Relaxed structures: ZrC

In ZrC, one Zr atom in 16 was replaced by Na or Pb. All runs used one cell of 32 atoms, in which the atoms and the lattice relaxed.

Na substituting for Zr in ZrC (Fm-3m), 1 in 16, relaxed in r2SCAN:
{"group": "Im-3m", "cell": {"a": 9.442}, "sites": [["C", "8c", 0.25, 0.25, 0.25], ["C", "12d", 0, 0.25, 0.5], ["C", "12e", 0, 0, 0.262], ["Na", "2a", 0, 0, 0], ["Zr", "6b", 0, 0, 0.5], ["Zr", "24h", 0, 0.2491, 0.2491]]}

Na substituting for Zr in ZrC (Fm-3m), 1 in 16, relaxed in PBEsol:
{"group": "Im-3m", "cell": {"a": 9.357}, "sites": [["C", "8c", 0.25, 0.25, 0.25], ["C", "12d", 0, 0.25, 0.5], ["C", "12e", 0, 0, 0.2614], ["Na", "2a", 0, 0, 0], ["Zr", "6b", 0, 0, 0.5], ["Zr", "24h", 0, 0.2493, 0.2493]]}

Na substituting for Zr in ZrC (Fm-3m), 1 in 16, relaxed in r2SCAN+SOC:
{"group": "Im-3m", "cell": {"a": 9.442}, "sites": [["C", "8c", 0.25, 0.25, 0.25], ["C", "12d", 0, 0.25, 0.5], ["C", "12e", 0, 0, 0.262], ["Na", "2a", 0, 0, 0], ["Zr", "6b", 0, 0, 0.5], ["Zr", "24h", 0, 0.2491, 0.2491]]}

Na substituting for Zr in ZrC (Fm-3m), 1 in 16, relaxed in HSE06:
{"group": "Im-3m", "cell": {"a": 9.402}, "sites": [["C", "8c", 0.25, 0.25, 0.25], ["C", "12d", 0, 0.25, 0.5], ["C", "12e", 0, 0, 0.2623], ["Na", "2a", 0, 0, 0], ["Zr", "6b", 0, 0, 0.5], ["Zr", "24h", 0, 0.2492, 0.2492]]}

Pb substituting for Zr in ZrC (Fm-3m), 1 in 16, relaxed in r2SCAN:
{"group": "Im-3m", "cell": {"a": 9.46}, "sites": [["C", "8c", 0.25, 0.25, 0.25], ["C", "12d", 0, 0.25, 0.5], ["C", "12e", 0, 0, 0.2593], ["Pb", "2a", 0, 0, 0], ["Zr", "6b", 0, 0, 0.5], ["Zr", "24h", 0, 0.2505, 0.2505]]}

Pb substituting for Zr in ZrC (Fm-3m), 1 in 16, relaxed in PBEsol:
{"group": "Im-3m", "cell": {"a": 9.377}, "sites": [["C", "8c", 0.25, 0.25, 0.25], ["C", "12d", 0, 0.25, 0.5], ["C", "12e", 0, 0, 0.2596], ["Pb", "2a", 0, 0, 0], ["Zr", "6b", 0, 0, 0.5], ["Zr", "24h", 0, 0.2506, 0.2506]]}

Pb substituting for Zr in ZrC (Fm-3m), 1 in 16, relaxed in r2SCAN+SOC:
{"group": "Im-3m", "cell": {"a": 9.459}, "sites": [["C", "8c", 0.25, 0.25, 0.25], ["C", "12d", 0, 0.25, 0.5], ["C", "12e", 0, 0, 0.2593], ["Pb", "2a", 0, 0, 0], ["Zr", "6b", 0, 0, 0.5], ["Zr", "24h", 0, 0.2505, 0.2505]]}

Pb substituting for Zr in ZrC (Fm-3m), 1 in 16, relaxed in HSE06:
{"group": "Im-3m", "cell": {"a": 9.414}, "sites": [["C", "8c", 0.25, 0.25, 0.25], ["C", "12d", 0, 0.25, 0.5], ["C", "12e", 0, 0, 0.2587], ["Pb", "2a", 0, 0, 0], ["Zr", "6b", 0, 0, 0.5], ["Zr", "24h", 0, 0.2504, 0.2504]]}
